Computed properties of Sr2Ag2PBi (P3m1)

The starting structure is a calculated one from the Open Quantum Materials Database.

We optimised the atoms and lattice with plane-wave PBEsol in VASP, keeping the symmetry. For comparison we relaxed it with the machine-learned potential PET-MAD-S 1.6 and r2SCAN (VASP).

Computing times, on virtual CPUs of a shared AMD EPYC server
Method | k-points | One run
PBEsol (VASP) | 9×9×4 | 2.2 min on 1 CPU
r2SCAN (VASP) | 9×9×4 | 3.5 min on 2 CPUs
OFR2 (VASP) | 9×9×4 | 2.7 min on 2 CPUs
HSE06 (VASP) | 8×8×4 | 13 min on 16 CPUs
PET-MAD-S 1.6 | n/a | under 1 s on 1 CPU
One run is the wall time to compute the 6-atom cell from scratch, at fixed geometry with those k-points, plus any analysis of its bands, orbitals and charges, which differs between methods. HSE06 (VASP) takes its exact exchange from every second k-point along each axis.

The formation energy's elemental references include orthorhombic P. Optical values are for the mean permittivity over polarisations, from direct transitions, broadened by 0.1 eV or more, and lack excitons, local fields and phonons. They have a k-mesh of their own (14×14×6), which can leave them a few per cent off. In tests on known crystals, the index and extinction at 193 nm were typically 0.1 off, and at times 0.6.

The crystal is trigonal (P3m1). Its primitive cell in JSON:
{"lattice_angstrom": [[4.6313, 0.0, 0.0], [-2.3157, 4.0108, 0.0], [0.0, 0.0, 8.3639]], "species": ["P", "Sr", "Sr", "Ag", "Ag", "Bi"], "fractional": [[0.6667, 0.3333, 0.2426], [0.0, 0.0, 0.0017], [0.0, 0.0, 0.4693], [0.3333, 0.6667, 0.2309], [0.6667, 0.3333, 0.712], [0.3333, 0.6667, 0.7501]]}

Property | PBEsol | PET-MAD-S 1.6 | r2SCAN
Formation energy (eV/atom) | −0.636 | −0.746 | −0.736
Volume per atom (Å³) | 25.89 | 26.78 | 26.96
Reflectance at 589 nm (%) | 54.5 | n/a | 43.7
Refractive index at 589 nm | 4.94 | n/a | 4.57
Extinction coefficient at 193 nm | 1.88 | n/a | 1.59
Bulk modulus (GPa) | n/a | 45 | n/a

It has no band gap in PBEsol. It has none in HSE06 either.

At 0 K, PET-MAD-S 1.6 finds no imaginary vibration in a supercell of 48 atoms.